Relaxed structures from a DFT study of P on Ge's site in Ge (Fd-3m)

They can include metastable forms, forms that only their symmetry keeps from distorting, and reference structures, such as a clean host or a free molecule. Many lattices were held, and may come from another functional.

A supercell with the defect (63 Ge and 1 P atoms, charge +1), relaxed in r2SCAN:
64
Lattice="0 0 11.3609 0 -11.3609 0 11.3609 0 0" pbc="T T T"
P 0.71 -10.652 0.71
Ge 6.391 -10.652 0.709
Ge 3.545 -7.817 0.731
Ge 9.237 -7.816 0.687
Ge 0.71 -4.971 0.709
Ge 6.391 -4.971 0.71
Ge 3.546 -2.126 0.687
Ge 9.236 -2.126 0.732
Ge 4.979 -9.229 2.132
Ge 10.665 -9.244 2.117
Ge 2.131 -6.38 2.132
Ge 7.818 -6.397 2.136
Ge 10.648 -3.561 2.132
Ge 4.963 -3.542 2.136
Ge 2.115 -0.696 2.117
Ge 7.8 -0.711 2.133
Ge 9.236 -10.674 3.544
Ge 3.545 -10.63 3.544
Ge 0.733 -7.816 3.545
Ge 0.688 -2.127 3.544
Ge 6.393 -7.809 3.552
Ge 3.554 -4.97 3.552
Ge 9.228 -4.973 3.553
Ge 6.389 -2.133 3.553
Ge 2.132 -9.229 4.981
Ge 7.817 -9.225 4.963
Ge 4.972 -6.388 4.972
Ge 10.646 -6.397 4.964
Ge 7.808 -3.552 4.973
Ge 2.135 -3.543 4.963
Ge 4.963 -0.713 4.964
Ge 10.648 -0.712 4.981
Ge 0.71 -10.652 6.39
Ge 6.392 -10.651 6.39
Ge 3.554 -7.808 6.392
Ge 9.228 -7.808 6.388
Ge 0.711 -4.971 6.39
Ge 6.39 -4.971 6.39
Ge 3.554 -2.133 6.388
Ge 9.228 -2.134 6.392
Ge 4.963 -9.225 7.819
Ge 10.648 -9.228 7.8
Ge 2.135 -6.397 7.819
Ge 7.807 -6.388 7.809
Ge 4.972 -3.552 7.809
Ge 10.645 -3.543 7.818
Ge 2.131 -0.711 7.801
Ge 7.818 -0.714 7.819
Ge 3.545 -10.674 9.235
Ge 9.237 -10.629 9.236
Ge 0.687 -7.817 9.234
Ge 6.389 -7.808 9.228
Ge 3.554 -4.973 9.228
Ge 9.228 -4.969 9.227
Ge 0.733 -2.126 9.235
Ge 6.393 -2.134 9.227
Ge 7.8 -9.228 10.649
Ge 4.963 -6.397 10.648
Ge 10.648 -6.38 10.648
Ge 2.132 -3.56 10.65
Ge 7.817 -3.543 10.646
Ge 4.98 -0.712 10.649
Ge 2.114 -9.245 10.665
Ge 10.665 -0.696 10.666

A supercell with the defect (215 Ge and 1 P atoms, charge +1), relaxed in r2SCAN:
216
Lattice="0 0 17.0413 0 -17.0413 0 17.0413 0 0" pbc="T T T"
P 0.709 -16.33 0.711
Ge 6.397 -16.332 0.709
Ge 12.064 -16.331 0.71
Ge 3.542 -13.5 0.732
Ge 9.231 -13.491 0.71
Ge 14.918 -13.498 0.687
Ge 6.382 -10.66 0.711
Ge 12.079 -10.659 0.708
Ge 0.71 -10.645 0.71
Ge 3.552 -7.812 0.709
Ge 9.231 -7.811 0.709
Ge 14.911 -7.811 0.709
Ge 0.711 -4.977 0.709
Ge 6.383 -4.964 0.706
Ge 12.08 -4.963 0.711
Ge 3.545 -2.125 0.685
Ge 9.231 -2.132 0.709
Ge 14.92 -2.122 0.733
Ge 4.982 -14.909 2.133
Ge 10.647 -14.909 2.133
Ge 16.346 -14.926 2.115
Ge 2.13 -12.057 2.133
Ge 7.811 -12.07 2.131
Ge 13.5 -12.08 2.137
Ge 4.97 -9.229 2.13
Ge 10.653 -9.233 2.131
Ge 16.329 -9.227 2.132
Ge 2.13 -6.392 2.131
Ge 7.805 -6.385 2.131
Ge 13.489 -6.391 2.13
Ge 10.649 -3.55 2.13
Ge 16.328 -3.563 2.133
Ge 4.959 -3.539 2.136
Ge 2.113 -0.695 2.112
Ge 7.812 -0.71 2.131
Ge 13.477 -0.71 2.133
Ge 14.918 -16.354 3.544
Ge 3.542 -16.309 3.541
Ge 0.732 -13.498 3.544
Ge 12.07 -13.492 3.549
Ge 9.231 -10.651 3.549
Ge 14.913 -10.649 3.55
Ge 6.391 -7.811 3.549
Ge 12.071 -7.812 3.55
Ge 3.55 -4.972 3.548
Ge 9.231 -4.971 3.549
Ge 0.687 -2.123 3.542
Ge 6.392 -2.129 3.548
Ge 9.231 -16.332 3.55
Ge 6.396 -13.487 3.554
Ge 3.556 -10.646 3.554
Ge 0.711 -7.811 3.55
Ge 14.907 -4.977 3.554
Ge 12.066 -2.136 3.554
Ge 2.131 -14.908 4.984
Ge 7.811 -14.911 4.972
Ge 13.5 -14.904 4.962
Ge 4.972 -12.068 4.973
Ge 10.649 -12.069 4.972
Ge 16.325 -12.08 4.962
Ge 2.129 -9.229 4.972
Ge 7.81 -9.229 4.971
Ge 13.489 -9.229 4.973
Ge 4.97 -6.39 4.971
Ge 10.649 -6.39 4.971
Ge 16.331 -6.391 4.972
Ge 13.488 -3.552 4.973
Ge 2.135 -3.538 4.959
Ge 7.81 -3.55 4.971
Ge 4.958 -0.714 4.958
Ge 10.649 -0.709 4.972
Ge 16.328 -0.711 4.985
Ge 0.71 -16.331 6.397
Ge 6.382 -16.33 6.381
Ge 12.079 -16.334 6.382
Ge 3.556 -13.487 6.395
Ge 9.231 -13.492 6.391
Ge 14.913 -13.492 6.392
Ge 0.713 -10.659 6.383
Ge 12.071 -10.651 6.391
Ge 6.393 -10.65 6.391
Ge 3.551 -7.811 6.39
Ge 9.231 -7.811 6.39
Ge 14.912 -7.811 6.391
Ge 0.709 -4.963 6.381
Ge 6.392 -4.971 6.39
Ge 12.07 -4.973 6.391
Ge 3.55 -2.129 6.39
Ge 9.231 -2.13 6.39
Ge 14.906 -2.136 6.395
Ge 4.97 -14.911 7.812
Ge 10.653 -14.91 7.808
Ge 16.329 -14.909 7.814
Ge 2.129 -12.07 7.813
Ge 7.81 -12.07 7.812
Ge 13.489 -12.069 7.812
Ge 4.97 -9.229 7.812
Ge 10.649 -9.229 7.812
Ge 16.33 -9.233 7.808
Ge 2.129 -6.386 7.806
Ge 7.81 -6.39 7.811
Ge 13.49 -6.39 7.812
Ge 4.97 -3.55 7.81
Ge 16.331 -3.55 7.812
Ge 10.65 -3.549 7.812
Ge 2.13 -0.71 7.814
Ge 7.806 -0.709 7.806
Ge 13.489 -0.709 7.813
Ge 3.552 -16.332 9.23
Ge 9.231 -16.332 9.23
Ge 14.911 -16.332 9.23
Ge 0.711 -13.491 9.23
Ge 6.391 -13.492 9.23
Ge 12.071 -13.492 9.23
Ge 3.551 -10.651 9.231
Ge 9.231 -10.651 9.23
Ge 14.912 -10.651 9.23
Ge 0.711 -7.811 9.23
Ge 6.392 -7.812 9.23
Ge 12.071 -7.811 9.23
Ge 3.551 -4.972 9.228
Ge 9.232 -4.972 9.23
Ge 14.912 -4.971 9.231
Ge 0.711 -2.132 9.23
Ge 6.392 -2.131 9.228
Ge 12.071 -2.13 9.231
Ge 2.13 -14.91 10.649
Ge 4.97 -6.392 10.65
Ge 2.129 -3.551 10.649
Ge 7.812 -3.55 10.65
Ge 4.971 -0.71 10.649
Ge 16.33 -0.71 10.649
Ge 7.805 -14.911 10.656
Ge 13.489 -14.911 10.65
Ge 4.97 -12.07 10.652
Ge 10.649 -12.07 10.651
Ge 16.331 -12.07 10.65
Ge 2.129 -9.235 10.656
Ge 7.81 -9.23 10.651
Ge 13.49 -9.229 10.651
Ge 10.65 -6.39 10.651
Ge 16.33 -6.385 10.656
Ge 13.49 -3.55 10.652
Ge 10.655 -0.709 10.656
Ge 0.711 -16.332 12.064
Ge 6.383 -16.335 12.078
Ge 12.08 -16.33 12.079
Ge 3.55 -13.493 12.069
Ge 9.231 -13.492 12.07
Ge 14.906 -13.487 12.064
Ge 0.709 -10.66 12.079
Ge 6.392 -10.652 12.07
Ge 12.07 -10.65 12.069
Ge 3.551 -7.813 12.069
Ge 9.232 -7.812 12.07
Ge 14.912 -7.811 12.07
Ge 0.713 -4.964 12.077
Ge 6.394 -4.974 12.067
Ge 12.072 -4.971 12.07
Ge 3.557 -2.138 12.063
Ge 9.233 -2.131 12.069
Ge 14.914 -2.129 12.07
Ge 4.959 -14.905 13.503
Ge 10.649 -14.911 13.491
Ge 16.328 -14.908 13.478
Ge 2.135 -12.082 13.503
Ge 7.81 -12.07 13.492
Ge 13.488 -12.068 13.489
Ge 4.97 -9.231 13.491
Ge 10.65 -9.229 13.492
Ge 16.331 -9.229 13.491
Ge 2.129 -6.393 13.49
Ge 7.811 -6.391 13.492
Ge 13.49 -6.389 13.492
Ge 4.973 -3.554 13.488
Ge 10.651 -3.55 13.492
Ge 16.326 -3.539 13.503
Ge 2.133 -0.713 13.477
Ge 7.812 -0.71 13.49
Ge 13.503 -0.714 13.504
Ge 3.545 -16.356 14.916
Ge 9.231 -16.332 14.91
Ge 14.919 -16.308 14.919
Ge 0.687 -13.499 14.918
Ge 6.392 -13.493 14.912
Ge 12.066 -13.487 14.905
Ge 3.55 -10.651 14.912
Ge 9.231 -10.651 14.911
Ge 14.906 -10.646 14.905
Ge 0.711 -7.812 14.91
Ge 6.393 -7.813 14.91
Ge 12.071 -7.81 14.911
Ge 3.557 -4.979 14.903
Ge 9.233 -4.972 14.91
Ge 14.914 -4.972 14.912
Ge 0.736 -2.125 14.916
Ge 6.398 -2.138 14.903
Ge 12.072 -2.129 14.912
Ge 2.113 -14.93 16.347
Ge 7.812 -14.91 16.331
Ge 13.477 -14.908 16.331
Ge 4.958 -12.083 16.327
Ge 10.649 -12.07 16.332
Ge 16.328 -12.057 16.331
Ge 2.13 -9.228 16.331
Ge 7.806 -9.235 16.333
Ge 13.489 -9.229 16.333
Ge 4.971 -6.392 16.332
Ge 10.655 -6.385 16.333
Ge 16.33 -6.393 16.331
Ge 2.133 -3.565 16.328
Ge 7.812 -3.551 16.332
Ge 13.503 -3.538 16.327
Ge 4.985 -0.713 16.328
Ge 10.648 -0.71 16.331
Ge 16.349 -0.694 16.347

A supercell with the defect (63 Ge and 1 P atoms, charge +1), relaxed in HSE06 with r2SCAN's correction to the forces for the k-mesh:
64
Lattice="0 0 11.3504 0 -11.3504 0 11.3504 0 0" pbc="T T T"
P 0.71 -10.642 0.708
Ge 6.385 -10.642 0.708
Ge 3.542 -7.81 0.731
Ge 9.228 -7.81 0.686
Ge 0.71 -4.967 0.708
Ge 6.386 -4.967 0.709
Ge 3.542 -2.124 0.686
Ge 9.229 -2.124 0.73
Ge 4.976 -9.22 2.131
Ge 10.655 -9.237 2.114
Ge 2.13 -6.374 2.131
Ge 7.81 -6.391 2.134
Ge 10.638 -3.557 2.131
Ge 4.958 -3.539 2.134
Ge 2.112 -0.693 2.114
Ge 7.792 -0.711 2.131
Ge 9.228 -10.665 3.54
Ge 3.543 -10.62 3.541
Ge 0.732 -7.81 3.54
Ge 6.387 -7.802 3.549
Ge 3.551 -4.965 3.549
Ge 9.22 -4.969 3.55
Ge 0.688 -2.124 3.54
Ge 6.383 -2.132 3.55
Ge 2.13 -9.219 4.977
Ge 7.811 -9.217 4.959
Ge 4.967 -6.382 4.969
Ge 10.636 -6.391 4.959
Ge 2.132 -3.539 4.959
Ge 7.8 -3.549 4.969
Ge 4.958 -0.712 4.959
Ge 10.638 -0.711 4.977
Ge 0.71 -10.642 6.383
Ge 6.386 -10.641 6.384
Ge 3.551 -7.801 6.386
Ge 9.22 -7.801 6.381
Ge 0.71 -4.966 6.384
Ge 6.385 -4.967 6.384
Ge 3.551 -2.132 6.381
Ge 9.22 -2.132 6.386
Ge 4.958 -9.217 7.812
Ge 10.638 -9.22 7.793
Ge 2.132 -6.391 7.812
Ge 7.8 -6.382 7.802
Ge 4.966 -3.548 7.802
Ge 10.636 -3.539 7.812
Ge 2.129 -0.711 7.793
Ge 7.81 -0.713 7.812
Ge 3.542 -10.664 9.226
Ge 9.228 -10.62 9.227
Ge 0.688 -7.81 9.226
Ge 6.383 -7.801 9.219
Ge 3.55 -4.969 9.219
Ge 9.22 -4.965 9.218
Ge 0.733 -2.123 9.227
Ge 6.387 -2.132 9.218
Ge 7.792 -9.22 10.64
Ge 4.958 -6.391 10.638
Ge 10.638 -6.374 10.639
Ge 2.129 -3.557 10.64
Ge 7.81 -3.539 10.637
Ge 4.975 -0.711 10.64
Ge 2.112 -9.237 10.657
Ge 10.656 -0.693 10.657

A supercell with the defect (63 Ge and 1 P atoms, charge +1), relaxed in PBEsol with r2SCAN's correction to the forces for the k-mesh:
64
Lattice="0 0 11.4023 0 -11.4023 0 11.4023 0 0" pbc="T T T"
P 0.713 -10.691 0.711
Ge 6.415 -10.69 0.712
Ge 3.557 -7.847 0.734
Ge 9.272 -7.846 0.689
Ge 0.714 -4.989 0.712
Ge 6.414 -4.99 0.711
Ge 3.559 -2.132 0.69
Ge 9.272 -2.133 0.734
Ge 4.998 -9.262 2.14
Ge 10.706 -9.282 2.121
Ge 2.139 -6.402 2.14
Ge 7.845 -6.421 2.143
Ge 4.98 -3.555 2.144
Ge 10.686 -3.573 2.141
Ge 2.119 -0.695 2.122
Ge 7.828 -0.714 2.141
Ge 3.557 -10.668 3.556
Ge 9.272 -10.714 3.556
Ge 0.736 -7.847 3.555
Ge 6.416 -7.837 3.565
Ge 3.567 -4.988 3.565
Ge 9.261 -4.992 3.566
Ge 0.69 -2.133 3.557
Ge 6.413 -2.142 3.566
Ge 2.139 -9.262 5
Ge 7.846 -9.26 4.981
Ge 4.99 -6.411 4.991
Ge 10.684 -6.421 4.981
Ge 2.142 -3.555 4.981
Ge 7.836 -3.565 4.992
Ge 4.979 -0.717 4.981
Ge 10.687 -0.714 5.001
Ge 0.714 -10.69 6.413
Ge 6.414 -10.691 6.412
Ge 3.567 -7.837 6.415
Ge 9.261 -7.837 6.41
Ge 0.713 -4.99 6.412
Ge 6.415 -4.99 6.413
Ge 3.567 -2.143 6.411
Ge 9.262 -2.142 6.416
Ge 4.98 -9.259 7.848
Ge 10.686 -9.261 7.829
Ge 2.141 -6.421 7.847
Ge 7.836 -6.411 7.838
Ge 4.99 -3.565 7.838
Ge 10.685 -3.554 7.849
Ge 2.14 -0.714 7.829
Ge 7.846 -0.716 7.848
Ge 3.559 -10.713 9.27
Ge 9.271 -10.668 9.27
Ge 0.69 -7.846 9.269
Ge 6.413 -7.837 9.26
Ge 3.567 -4.992 9.26
Ge 9.262 -4.987 9.26
Ge 0.737 -2.132 9.27
Ge 6.417 -2.142 9.26
Ge 2.119 -9.281 10.707
Ge 7.827 -9.261 10.689
Ge 4.979 -6.422 10.685
Ge 10.687 -6.401 10.688
Ge 2.14 -3.573 10.689
Ge 7.846 -3.554 10.686
Ge 4.999 -0.714 10.689
Ge 10.706 -0.695 10.707
